Computed properties of V5W4 (I4/mmm)

V5W4 was built from Nb5W4 (I4/mmm) by replacing Nb by Hf, then replacing Hf by V.

VASP relaxed the cell in r2SCAN, with PBE PAW potentials (V_sv, W_sv), a 500 eV cutoff, Gaussian smearing of 0.1 eV. A copy was also relaxed with PBEsol (VASP) and the machine-learned potential PET-MAD-S 1.6.

Computing times, on virtual CPUs of a shared Intel Xeon server
Method | k-points | One run
r2SCAN (VASP) | 9×9×9 | not given
r2SCAN (GPAW) | 9×9×9 | 20 min on 8 CPUs
PBEsol (VASP) | 9×9×9 | not given
PET-MAD-S 1.6 | n/a | under 1 s on 1 CPU
One run is the wall time to compute the 9-atom cell from scratch, at fixed geometry with those k-points, plus any analysis of its bands, orbitals and charges, which differs between methods.

The density of states is a broadened average over interpolated bands, and can be 20% or more from the value at the Fermi level itself.

data_V5W4
_symmetry_space_group_name_H-M 'I4/mmm'
_symmetry_Int_Tables_number 139
_cell_length_a 9.193
_cell_length_b 9.193
_cell_length_c 3.075
_cell_angle_alpha 90
_cell_angle_beta 90
_cell_angle_gamma 90
loop_
_atom_site_label
_atom_site_fract_x
_atom_site_fract_y
_atom_site_fract_z
V1 0 0 0
V2 0 0.3365 0
W1 0.3336 0.3336 0

Property | r2SCAN | PBEsol | PET-MAD-S 1.6
Formation energy (eV/atom) | −0.066 | −0.066 | −0.112
Volume per atom (Å³) | 14.44 | 14.14 | 14.64
Bulk modulus (GPa) | n/a | n/a | 191
Density of states within 0.4 eV of E_F (states/eV per atom) | 0.98 | 0.98 | n/a

It has no band gap in r2SCAN, and the states at the Fermi level are mainly V d and W d.

At 0 K, PET-MAD-S 1.6 finds no imaginary vibration in a supercell of 18 atoms.